Relaxed structures: Co3PdSi4

In Co3PdSi4, every Pd atom was replaced by Ni, Ge or Pt. Each began in the structure of Co3PdSi4, and the atoms and the lattice relaxed within its symmetry.

Co3PdSi4 (R3), relaxed in LDA (our DFT code):
{"group": "R3", "cell": {"a": 6.274, "c": 7.811}, "sites": [["Co", "9b", 0.0296, 0.7638, 0.6153], ["Pd", "3a", 0, 0, 0.1442], ["Si", "3a", 0, 0, 0.831], ["Si", "9b", 0.0993, 0.4033, 0.0596]]}

Co3PdSi4 (R3), relaxed in r2SCAN+rVV10 (our DFT code):
{"group": "R3", "cell": {"a": 6.31, "c": 7.867}, "sites": [["Co", "9b", 0.0298, 0.7643, 0.6152], ["Pd", "3a", 0, 0, 0.1444], ["Si", "3a", 0, 0, 0.8318], ["Si", "9b", 0.0991, 0.4037, 0.0594]]}

Co3NiSi4 (R3), relaxed in PBEsol (VASP):
{"group": "R3", "cell": {"a": 6.216, "c": 7.65}, "sites": [["Co", "9b", 0.0283, 0.7613, 0.6168], ["Ni", "3a", 0, 0, 0.1476], ["Si", "3a", 0, 0, 0.8414], ["Si", "9b", 0.1019, 0.3961, 0.0535]]}

Co3NiSi4 (R3), relaxed in r2SCAN+rVV10 (our DFT code):
{"group": "R3", "cell": {"a": 6.199, "c": 7.627}, "sites": [["Co", "9b", 0.0284, 0.7615, 0.6168], ["Ni", "3a", 0, 0, 0.1478], ["Si", "3a", 0, 0, 0.8421], ["Si", "9b", 0.1017, 0.3963, 0.0532]]}

Co3GeSi4 (R3), unstable to distortion according to a learned potential, relaxed in LDA (our DFT code):
{"group": "R3", "cell": {"a": 6.054, "c": 8.859}, "sites": [["Co", "9b", 0.0194, 0.763, 0.6039], ["Ge", "3a", 0, 0, 0.1771], ["Si", "3a", 0, 0, 0.8297], ["Si", "9b", 0.092, 0.3918, 0.0606]]}

Co3GeSi4 (R3), unstable to distortion according to a learned potential, relaxed in r2SCAN+rVV10 (our DFT code):
{"group": "R3", "cell": {"a": 6.076, "c": 8.973}, "sites": [["Co", "9b", 0.0193, 0.7629, 0.6035], ["Ge", "3a", 0, 0, 0.1781], ["Si", "3a", 0, 0, 0.8292], ["Si", "9b", 0.093, 0.3927, 0.0608]]}

Co3PtSi4 (R3), relaxed in PBEsol (VASP):
{"group": "R3", "cell": {"a": 6.35, "c": 7.883}, "sites": [["Co", "9b", 0.0337, 0.7664, 0.6142], ["Pt", "3a", 0, 0, 0.1455], ["Si", "3a", 0, 0, 0.8291], ["Si", "9b", 0.0977, 0.4043, 0.0609]]}

Co3PtSi4 (R3), relaxed in LDA (our DFT code):
{"group": "R3", "cell": {"a": 6.302, "c": 7.823}, "sites": [["Co", "9b", 0.0337, 0.7666, 0.6141], ["Pt", "3a", 0, 0, 0.1455], ["Si", "3a", 0, 0, 0.8284], ["Si", "9b", 0.0976, 0.4044, 0.0612]]}

Co3PtSi4 (R3), relaxed in r2SCAN+rVV10 (our DFT code):
{"group": "R3", "cell": {"a": 6.335, "c": 7.873}, "sites": [["Co", "9b", 0.0339, 0.7669, 0.614], ["Pt", "3a", 0, 0, 0.1457], ["Si", "3a", 0, 0, 0.8292], ["Si", "9b", 0.0974, 0.4046, 0.061]]}

Co3NiSi4 (R3), held on the lattice of Co3PdSi4, relaxed in PBEsol (VASP):
{"group": "R3", "cell": {"a": 6.325, "c": 7.875}, "sites": [["Co", "9b", 0.0249, 0.7599, 0.6175], ["Ni", "3a", 0, 0, 0.1451], ["Si", "3a", 0, 0, 0.8405], ["Si", "9b", 0.1028, 0.3958, 0.0539]]}

Co3NiSi4 (R3), held on the lattice of Co3PdSi4, relaxed in LDA (our DFT code):
{"group": "R3", "cell": {"a": 6.274, "c": 7.811}, "sites": [["Co", "9b", 0.0246, 0.7596, 0.6176], ["Ni", "3a", 0, 0, 0.1449], ["Si", "3a", 0, 0, 0.8401], ["Si", "9b", 0.1029, 0.3955, 0.0541]]}

Co3NiSi4 (R3), held on the lattice of Co3PdSi4, relaxed in r2SCAN+rVV10 (our DFT code):
{"group": "R3", "cell": {"a": 6.31, "c": 7.867}, "sites": [["Co", "9b", 0.025, 0.7602, 0.6175], ["Ni", "3a", 0, 0, 0.1453], ["Si", "3a", 0, 0, 0.8411], ["Si", "9b", 0.1028, 0.3961, 0.0536]]}
